Relaxed structures: Au6CSi2

Hydrostatic pressure was applied to Au6CSi2. The atoms and the lattice relaxed at each pressure.

Au6CSi2 (P-62m), at 4 GPa, relaxed in PBEsol (VASP):
{"group": "P-62m", "cell": {"a": 7.638, "c": 2.773}, "sites": [["Au", "3f", 0, 0.2271, 0], ["Au", "3g", 0, 0.5536, 0.5], ["C", "1b", 0, 0, 0.5], ["Si", "2c", "1/3", "2/3", 0]]}

Au6CSi2 (P-62m), at 8 GPa, relaxed in PBEsol (VASP):
{"group": "P-62m", "cell": {"a": 7.529, "c": 2.767}, "sites": [["Au", "3f", 0, 0.2317, 0], ["Au", "3g", 0, 0.5624, 0.5], ["C", "1b", 0, 0, 0.5], ["Si", "2c", "1/3", "2/3", 0]]}

Au6CSi2 (P-62m), at 12 GPa, relaxed in PBEsol (VASP):
{"group": "P-62m", "cell": {"a": 7.415, "c": 2.774}, "sites": [["Au", "3f", 0, 0.2377, 0], ["Au", "3g", 0, 0.5725, 0.5], ["C", "1b", 0, 0, 0.5], ["Si", "2c", "1/3", "2/3", 0]]}

Au6CSi2 (P-62m), at 16 GPa, relaxed in PBEsol (VASP):
{"group": "P-62m", "cell": {"a": 7.319, "c": 2.781}, "sites": [["Au", "3f", 0, 0.2431, 0], ["Au", "3g", 0, 0.5808, 0.5], ["C", "1b", 0, 0, 0.5], ["Si", "2c", "1/3", "2/3", 0]]}
